Computed properties of Ca2ScPd3 (P4/mmm)

The starting structure is a calculated one from the Alexandria database (agm005787074).

Method
Our DFT code relaxed the cell in r2SCAN, with our DFT code's soft PAW datasets, plane waves to 500 eV, Gaussian smearing of 0.1 eV. That geometry also served for the hybrid HSE06 (our DFT code). A copy was also relaxed with PBEsol (our DFT code) and the machine-learned potential PET-OMAD-S.

Computing times, on virtual CPUs of a shared AMD EPYC server
Method | k-points | One run
r2SCAN (our DFT code) | 10×10×3 | 28 s on 1 CPU
r2SCAN (VASP) | 10×10×3 | not given
PBEsol (our DFT code) | 10×10×3 | 20 s on 1 CPU
r2SCAN+SOC (our DFT code) | 10×10×3 | 78 s on 1 CPU
HSE06 (our DFT code) | 10×10×3 | 43 s on 4 CPUs
PET-OMAD-S | n/a | under 1 s on 1 CPU
One run is the wall time to compute the 6-atom cell from scratch, at fixed geometry with those k-points, plus any analysis of its bands, orbitals and charges, which differs between methods.

HSE06 tends to make a metal's bands too wide and its moments too large, so a GGA is often nearer to measurement. The density of states is a broadened average over interpolated bands, and can be 20% or more from the value at the Fermi level itself.

Properties
Property | r2SCAN | HSE06 | PBEsol | PET-OMAD-S
Formation energy (eV/atom) | −0.766 | n/a | −0.724 | −0.732
Volume per atom (Å³) | 20.27 | n/a | 19.70 | 19.73
Bulk modulus (GPa) | n/a | n/a | 74 | 69
Density of states at E_F (states/eV per atom) | 0.54 | 0.44 | 0.57 | n/a

It has no band gap in r2SCAN. It has none in HSE06 either.

Stability
At 0 K, PBEsol finds no imaginary vibration at the zone centre.

Structure
The crystal is tetragonal (P4/mmm). Its primitive cell in POSCAR format:
Ca2ScPd3
1.0
3.3868 0 0
0 3.3868 0
0 0 10.6026
Ca Sc Pd
2 1 3
Direct
0 0 0.3302
0 0 0.6698
0 0 0
0.5 0.5 0.5
0.5 0.5 0.1402
0.5 0.5 0.8598